SnGeSi5C (I-4)

SnGeSi5C was built from Ge2Si5C (I-4; itself made from Si by substitution) by replacing 50% of the Ge by Sn in an ordered pattern.

Method
Structure relaxed by r2SCAN in the program VASP. Relaxed separately: the hybrid HSE06 (VASP) and PBEsol (VASP).

Computing times, on virtual CPUs of a shared Intel Xeon server
Method | k-points | One run
r2SCAN (VASP) | 6×6×6 | not given
r2SCAN (GPAW) | 6×6×6 | 3.7 min on 2 CPUs
PBEsol (VASP) | 6×6×6 | not given
TASK (GPAW) | 6×6×6 | 1.9 min on 2 CPUs
LAK (VASP) | 6×6×6 | not given
PBE0 (VASP) | 3×3×3 | not given
HSE06 (VASP) | 3×3×3 | not given
One run is the wall time to compute the 8-atom cell from scratch, at fixed geometry with those k-points, plus any analysis of its bands, orbitals and charges, which differs between methods. Semilocal runs correct the energies, forces and stresses of PBE0 (VASP) and HSE06 (VASP) for a coarse k-mesh, and a single run's time leaves them out.

The formation energy's elemental references include diamond-cubic C. The HSE06 k-mesh is coarse, which can put its gap about 0.05 eV off.

Properties
Property | r2SCAN | HSE06 | PBEsol
Band gap (eV) | 0.70 | 1.05 | 0.36
Formation energy (eV/atom) | 0.131 | 0.141 | 0.114
Volume per atom (Å³) | 18.62 | 18.50 | 18.49
Bulk modulus (GPa) | 103 | n/a | 100
Harmonic-mean electron mass (m_e) | 0.260 | 0.253 | 0.240
Harmonic-mean hole mass (m_e) | 0.31 | n/a | n/a

In r2SCAN the gap is direct; the conduction edge is mainly Si p and Sn s. PBE0 typically makes a semiconductor's gap 0.5 eV too wide. The hybrid PBE0 in the program VASP disagrees on the band gap, giving 1.68 eV. LAK in the program VASP disagrees on the harmonic-mean hole mass, giving 0.68 m_e. The tight-binding model GFN1-xTB has no result, as it failed a test of convergence.

Stability
At 0 K, PBEsol finds no imaginary vibration at the zone centre. In r2SCAN it is unstable against its elements.

Structure
data_SnGeSi5C
_symmetry_space_group_name_H-M 'I-4'
_symmetry_Int_Tables_number 82
_cell_length_a 5.367
_cell_length_b 5.367
_cell_length_c 10.341
_cell_angle_alpha 90
_cell_angle_beta 90
_cell_angle_gamma 90
loop_
_atom_site_label
_atom_site_fract_x
_atom_site_fract_y
_atom_site_fract_z
C1 0 0 0
Si1 0.3051 0.2978 0.3823
Si2 0.5 0 0.25
Sn1 0 0 0.5
Ge1 0 0.5 0.25